Relaxed structures: CoO2

In CoO2, one O atom in 18 was replaced by N or Cl. All runs used one cell of 27 atoms, in which the atoms and the lattice relaxed.

CoO2 (P-3m1), spin-polarized, relaxed in r2SCAN+D3(BJ) (VASP):
{"group": "P-3m1", "cell": {"a": 2.782, "c": 4.276}, "sites": [["Co", "1a", 0, 0, 0], ["O", "2d", "1/3", "2/3", 0.2177]]}

N substituting for O in CoO2 (P-3m1), 1 in 18, spin-polarized, relaxed in r2SCAN+D3(BJ) (VASP):
{"group": "R3m", "cell": {"a": 8.372, "c": 12.668}, "sites": [["Co", "9b", 0.2196, 0.1098, 0.4438], ["Co", "9b", 0.2214, 0.1107, 0.7799], ["Co", "9b", 0.2221, 0.111, 0.1061], ["N", "3a", 0, 0, 0.0476], ["O", "3a", 0, 0, 0.3676], ["O", "3a", 0, 0, 0.7077], ["O", "9b", 0.1076, 0.5538, 0.848], ["O", "9b", 0.1098, 0.2196, 0.8541], ["O", "9b", 0.1106, 0.5553, 0.1853], ["O", "18c", 0.0032, 0.334, 0.3709]]}

N substituting for O in CoO2 (P-3m1), 1 in 18, spin-polarized, relaxed in rev-vdW-DF2 (VASP) (doubtful):
{"group": "R3m", "cell": {"a": 8.434, "c": 12.491}, "sites": [["Co", "9b", 0.2201, 0.1101, 0.7785], ["Co", "9b", 0.221, 0.1105, 0.4437], ["Co", "9b", 0.2213, 0.1106, 0.1072], ["N", "3a", 0, 0, 0.0472], ["O", "3a", 0, 0, 0.3689], ["O", "3a", 0, 0, 0.7033], ["O", "9b", 0.1086, 0.5543, 0.8509], ["O", "9b", 0.1094, 0.2189, 0.8548], ["O", "9b", 0.1108, 0.5554, 0.1848], ["O", "18c", 0.0022, 0.3342, 0.3701]]}

Cl substituting for O in CoO2 (P-3m1), 1 in 18, spin-polarized, relaxed in r2SCAN+D3(BJ) (VASP):
{"group": "R3m", "cell": {"a": 8.409, "c": 13.96}, "sites": [["Cl", "3a", 0, 0, 0.3368], ["Co", "9b", 0.2178, 0.4356, 0.1091], ["Co", "9b", 0.2205, 0.4411, 0.7815], ["Co", "9b", 0.2211, 0.1105, 0.781], ["O", "3a", 0, 0, 0.0527], ["O", "3a", 0, 0, 0.7141], ["O", "9b", 0.1083, 0.5542, 0.847], ["O", "9b", 0.1089, 0.2179, 0.5067], ["O", "9b", 0.111, 0.5555, 0.5157], ["O", "18c", 0.0066, 0.3352, 0.7123]]}

Cl substituting for O in CoO2 (P-3m1), 1 in 18, spin-polarized, relaxed in rev-vdW-DF2 (VASP) (doubtful):
{"group": "R3m", "cell": {"a": 8.477, "c": 13.511}, "sites": [["Cl", "3a", 0, 0, 0.3382], ["Co", "9b", 0.2179, 0.4359, 0.1128], ["Co", "9b", 0.2216, 0.1108, 0.7792], ["Co", "9b", 0.222, 0.4439, 0.7801], ["O", "3a", 0, 0, 0.046], ["O", "3a", 0, 0, 0.7109], ["O", "9b", 0.1101, 0.2202, 0.5104], ["O", "9b", 0.1103, 0.5552, 0.8498], ["O", "9b", 0.1109, 0.2218, 0.848], ["O", "18c", 0.0046, 0.3348, 0.7106]]}
